Crystal record: Cu2SnSb (R-3m)

This crystal was modelled from Au2SnSb (R-3m) by replacing Au by Cu.

Structure relaxed by PBEsol in a DFT program. Relaxed separately: the hybrid HSE06.

Computing times, on virtual CPUs of a shared AMD EPYC server
Method | k-points | One run
PBEsol | 10×10×10 | 30 s on 1 CPU
r2SCAN | 10×10×10 | 23 s on 1 CPU
HSE06 | 8×8×8 | 41 s on 4 CPUs
One run is the wall time to compute the 4-atom cell from scratch, at fixed geometry with those k-points, plus any analysis of its bands, orbitals and charges, which differs between methods.

A machine-learned potential finds that this structure, once disturbed, distorts and gains at least 112 meV per atom. PBEsol: This metal's shear constants change too much with the k-mesh or smearing to give. The plasma energy is the unscreened one, from the bands' slopes on the Fermi surface, which was sampled on a fine grid of its own, and not on the k-mesh. It is not the plasmon's energy, which is shifted by transitions between bands. Among metals that have been measured, Drude fits to optical data mostly come within 10% of such values for simple and noble metals. They are up to about 40% lower for transition metals and their compounds, and lower still for strongly correlated ones. The mean over directions is a root mean square. The product ρλ of resistivity and mean free path follows from the Fermi surface alone, which was sampled on a fine grid of its own, and not on the k-mesh. It assumes one mean free path λ for all electrons, and gives neither ρ nor λ by itself. The smaller it is, the less resistivity a thin film's or wire's surfaces add. As a guide to real films it is rough: among metals that have been measured, fits to resistivity against thickness match it for some, and are larger for most, at times tenfold. The mean over directions is a harmonic one. HSE06 tends to make a metal's bands too wide and its moments too large, so a GGA is often nearer to measurement.

Property | PBEsol | HSE06
Formation energy (eV/atom) | 0.159 | 0.166
Volume per atom (Å³) | 18.99 | 19.87
Drude plasma energy (mean over directions), in eV | 8.99 | n/a
Resistivity times mean free path, ρλ (mean over directions), in 10⁻¹⁶ Ω m² | 7.52 | n/a

It has no band gap in PBEsol, and the states at the Fermi level are mainly Sb p and Sn p. It has none in HSE06 either.

At 0 K, the machine-learned potential MACE-MPA-0 finds almost no stiffness against one strain. In PBEsol it is unstable against its elements.

The crystal is trigonal (R-3m). Its primitive cell in extended XYZ format, in Å:
4
Lattice="-4.0215 0 0 2.0107 -3.4827 0 2.0107 1.1609 5.4244" pbc="T T T"
Sn 0 0 0
Sb 2.011 -1.161 2.712
Cu 0 0 3.996
Cu 0 -2.322 1.429